Crystal record: NdAgNi6O8 (R-3)

The starting structure is that of NaLuPd6O8 (Pm-3), with Lu replaced by Nd, Pd replaced by Ni, and Na replaced by Ag.

Method
VASP relaxed the atoms and the lattice in PBE+U, with PBE PAW potentials (O, Ni_pv, Ag, Nd_3), a 520 eV cutoff, Gaussian smearing of 0.05 eV, U = 6.2 eV on Ni d and 4×4×4 k-points along the computed cell's own vectors. r2SCAN was run once at that geometry, with no U, from the same starting spins. The spins are collinear and spin–orbit coupling is left out, so no moment has an orbital part. An atom's moment is the part within a sphere round it, so the atoms' moments needn't add up to the cell's. In a test, such moments on V to Ni lay typically 0.2 to 0.4 μB from measured ordered moments. In a test, a search of spin orders like the one below ended with antiparallel spins for three in four known antiferromagnets, and with parallel ones for seven in eight ferromagnets.

Computing times, on virtual CPUs of a shared server
Method | k-points | Work | Runs | Total CPU time
PBE+U (VASP) | 4×4×4 | 1 cell of 16 atoms, relaxed | 9 | 4.7 h
r2SCAN (VASP) | 4×4×4 | 1 cell of 16 atoms, fixed geometry | 1 | 2.6 h
A total includes any relaxation, mostly from another method's geometry, and further runs for band edges, spin states, other properties or references, whose cells and meshes can differ.

The 4f electrons of Nd are frozen in the core, as in Nd³⁺, so no computed moment includes theirs. By Hund's rules the free ion has 3.27 μB, from spin and orbit together, and a crystal's field can lower that. The PBE+U formation energy is against the pure elements, each relaxed by the same method but with no U on Ni. It includes the fitted corrections of Wang et al. (2021) that the Materials Project uses: −0.687 eV for each O and −2.541 eV for each Ni. In a test on known compounds, such values lay typically 0.05 eV per atom from measured enthalpies, and over 0.18 in one case of ten. It doesn't show whether the crystal is stable against other compounds.

Structure
The crystal is trigonal (R-3). Its 16-atom cell in extended XYZ format, in Å:
16
Lattice="5.7435 -0.0394 -0.0394 -0.0394 5.7435 -0.0394 -0.0394 -0.0394 5.7435" pbc="T T T"
O 1.414 4.322 1.301
O 4.322 1.301 1.414
O 1.301 1.414 4.322
O 4.273 4.273 4.273
O 4.251 1.343 4.364
O 1.343 4.364 4.251
O 4.364 4.251 1.343
O 1.392 1.392 1.392
Ni 4.23 2.832 -0.034
Ni 2.832 -0.034 4.23
Ni -0.034 4.23 2.832
Ni 2.833 5.699 1.435
Ni 5.699 1.435 2.833
Ni 1.435 2.833 5.699
Ag 2.832 2.832 2.832
Nd 0 0 0

Spin moments in μB, without the 4f electrons of Nd, in the same order of atoms:
PBE+U: −0.07 −0.07 −0.07 0.13 0.07 0.07 0.07 −0.13 1.75 1.75 1.75 −1.75 −1.75 −1.75 0.00 0.00
r2SCAN: −0.02 −0.02 −0.02 −0.01 0.02 0.02 0.02 0.01 −0.09 −0.09 −0.09 0.11 0.11 0.11 0.00 0.00

Results
Property | Method and value
Net spin moment of the 16-atom cell, without the 4f electrons of Nd | PBE+U gives 0.00 μB, r2SCAN gives 0.05 μB
Formation energy | PBE+U gives −1.174 eV/atom
Volume | PBE+U gives 11.84 Å³ per atom

In PBE+U the state given has antiparallel spins that cancel, and a gap at the computed k-points. Its spins started with sizes of 3 μB on Ni. The crystal was first relaxed from a start with parallel spins, and two other patterns of signs were then tried at that geometry. The lower lay 152 meV per atom of Ni below the first state, so it was relaxed in its turn and is the one given. The first had parallel spins, with a net moment of 11.59 μB for this cell. An order that wasn't tried may lie lower. The relaxation kept the symmetry of the atoms and their starting spins. Any distortions of under 0.02 Å were then averaged out. The crystal started in the space group Pm-3 and ended in R-3. That change may belong to this one state at 0 K, and need not be seen in a sample. r2SCAN reached another spin state than PBE+U did.